Relaxed structures: RhCu3Al8

One point defect at a time was put into RhCu3Al8: Al vacancy (site 4 of 4); Cu vacancy (next to 8 Al and 2 Cu). The perfect cell has 36 atoms. Its lattice was held, and the atoms relaxed.

RhCu3Al8 (C2), relaxed in PBE (VASP):
{"group": "C2", "cell": {"a": 7.708, "b": 6.077, "c": 7.942, "beta": 102.6}, "sites": [["Al", "4c", 0.0445, 0.2202, 0.7111], ["Al", "4c", 0.0504, 0.7122, 0.2037], ["Al", "4c", 0.2018, 0.5311, 0.5441], ["Al", "4c", 0.2032, 0.0352, 0.0447], ["Cu", "2b", 0, 0.8789, 0.5], ["Cu", "4c", 0.2415, 0.8737, 0.7399], ["Rh", "2a", 0, 0.3761, 0]]}

A neutral Al vacancy (site 4 of 4) in RhCu3Al8 (C2), 36-atom cell, relaxed in PBE (VASP):
35
Lattice="-7.7077 0 0.0093 1.7228 0 -7.7528 3.8538 -9.1151 -0.0046" pbc="T T T"
Rh -2.199 -6.75 -7.704
Rh 1.72 -3.762 -7.748
Al 3.178 -5.845 -7.395
Al -0.62 -2.807 -7.43
Al 1.62 -7.9 -6.254
Al 1.786 -1.735 -6.162
Al -2.096 -4.745 -6.142
Cu -0.557 -0.742 -5.762
Cu -0.616 -6.816 -5.728
Cu -4.444 -3.797 -5.728
Al -2.966 -7.761 -5.496
Al 0.88 -4.726 -5.495
Al -2.943 -1.693 -5.545
Al -0.579 -8.938 -4.263
Al 3.229 -5.896 -4.217
Al -0.623 -2.823 -4.207
Cu 0.843 -6.802 -3.874
Cu -2.983 -3.784 -3.877
Cu 0.888 -0.741 -3.891
Al 2.389 -8.869 -3.588
Al -1.565 -5.944 -3.484
Al -5.362 -2.881 -3.515
Al -2.96 -1.678 -2.317
Al 0.82 -4.762 -2.224
Al -3.01 -7.911 -2.012
Cu 2.304 -6.852 -2.018
Cu -1.54 -3.81 -2.011
Cu -5.343 -0.807 -2.047
Al -0.046 -7.866 -1.577
Al -3.907 -4.786 -1.583
Al -0.016 -1.711 -1.586
Al -5.357 -2.795 -0.364
Al 2.386 -8.876 -0.343
Al -1.522 -5.867 -0.305
Rh -3.793 -0.807 -0.047

A neutral Cu vacancy (next to 8 Al and 2 Cu) in RhCu3Al8 (C2), 36-atom cell, relaxed in PBE (VASP):
35
Lattice="-7.7077 0 0.0093 1.7228 0 -7.7528 3.8538 -9.1151 -0.0046" pbc="T T T"
Al 3.209 -5.853 -7.465
Al -0.617 -8.871 -7.377
Al -0.635 -2.838 -7.373
Al 1.749 -7.816 -6.203
Al 1.78 -1.737 -6.156
Al -2.072 -4.833 -6.127
Cu -0.508 -6.84 -5.652
Cu -4.442 -3.846 -5.728
Cu -0.587 -0.738 -5.735
Al -2.922 -7.772 -5.491
Al 0.889 -4.758 -5.506
Al -2.98 -1.704 -5.508
Al -0.595 -8.854 -4.182
Al 3.176 -5.931 -4.224
Al -0.626 -2.847 -4.217
Cu -2.992 -3.77 -3.872
Cu 0.861 -0.757 -3.876
Al 2.318 -8.854 -3.571
Al -1.453 -5.931 -3.529
Al -5.359 -2.847 -3.526
Al -3.063 -7.772 -2.252
Al 0.833 -4.758 -2.247
Al -3.005 -1.704 -2.236
Cu 2.23 -6.84 -2.101
Cu -1.543 -3.846 -2.015
Cu -5.398 -0.738 -2.008
Al -3.913 -4.833 -1.616
Al -0.057 -1.737 -1.597
Al -0.026 -7.816 -1.55
Al 2.34 -8.871 -0.376
Al -5.35 -2.838 -0.37
Al -1.486 -5.853 -0.287
Rh -3.854 -6.831 0.005
Rh 0 -3.749 0
Rh -3.854 -0.794 0.005
